Relaxed structures: SrNiLiGa

In SrNiLiGa, every Sr atom was replaced by Ca or Ba. Each began in the structure of SrNiLiGa, and the atoms and the lattice relaxed within its symmetry.

SrNiLiGa (R3m), relaxed in HSE06:
{"group": "R3m", "cell": {"a": 4.315, "c": 15.643}, "sites": [["Ga", "3a", 0, 0, 0.4852], ["Li", "3a", 0, 0, 0.1926], ["Ni", "3a", 0, 0, 0.8106], ["Sr", "3a", 0, 0, 0.0048]]}

CaNiLiGa (R3m), relaxed in PBEsol:
{"group": "R3m", "cell": {"a": 4.19, "c": 14.405}, "sites": [["Ca", "3a", 0, 0, 0.9945], ["Ga", "3a", 0, 0, 0.5199], ["Li", "3a", 0, 0, 0.7953], ["Ni", "3a", 0, 0, 0.1972]]}

CaNiLiGa (R3m), relaxed in HSE06:
{"group": "R3m", "cell": {"a": 4.262, "c": 14.423}, "sites": [["Ca", "3a", 0, 0, 0.0048], ["Ga", "3a", 0, 0, 0.4817], ["Li", "3a", 0, 0, 0.202], ["Ni", "3a", 0, 0, 0.8046]]}

BaNiLiGa (R3m), relaxed in PBEsol:
{"group": "R3m", "cell": {"a": 4.286, "c": 16.416}, "sites": [["Ba", "3a", 0, 0, 0.9945], ["Ga", "3a", 0, 0, 0.5145], ["Li", "3a", 0, 0, 0.8088], ["Ni", "3a", 0, 0, 0.189]]}

BaNiLiGa (R3m), relaxed in HSE06:
{"group": "R3m", "cell": {"a": 4.374, "c": 16.543}, "sites": [["Ba", "3a", 0, 0, 0.9958], ["Ga", "3a", 0, 0, 0.5127], ["Li", "3a", 0, 0, 0.8128], ["Ni", "3a", 0, 0, 0.1855]]}

CaNiLiGa (R3m), held on the lattice of SrNiLiGa, relaxed in r2SCAN:
{"group": "R3m", "cell": {"a": 4.269, "c": 15.857}, "sites": [["Ca", "3a", 0, 0, 0.9891], ["Ga", "3a", 0, 0, 0.5225], ["Li", "3a", 0, 0, 0.8005], ["Ni", "3a", 0, 0, 0.1948]]}

CaNiLiGa (R3m), held on the lattice of SrNiLiGa, relaxed in PBEsol:
{"group": "R3m", "cell": {"a": 4.239, "c": 15.649}, "sites": [["Ca", "3a", 0, 0, 0.0105], ["Ga", "3a", 0, 0, 0.4773], ["Li", "3a", 0, 0, 0.2011], ["Ni", "3a", 0, 0, 0.8042]]}

CaNiLiGa (R3m), held on the lattice of SrNiLiGa, relaxed in HSE06:
{"group": "R3m", "cell": {"a": 4.315, "c": 15.645}, "sites": [["Ca", "3a", 0, 0, 0.0086], ["Ga", "3a", 0, 0, 0.4793], ["Li", "3a", 0, 0, 0.1988], ["Ni", "3a", 0, 0, 0.8064]]}
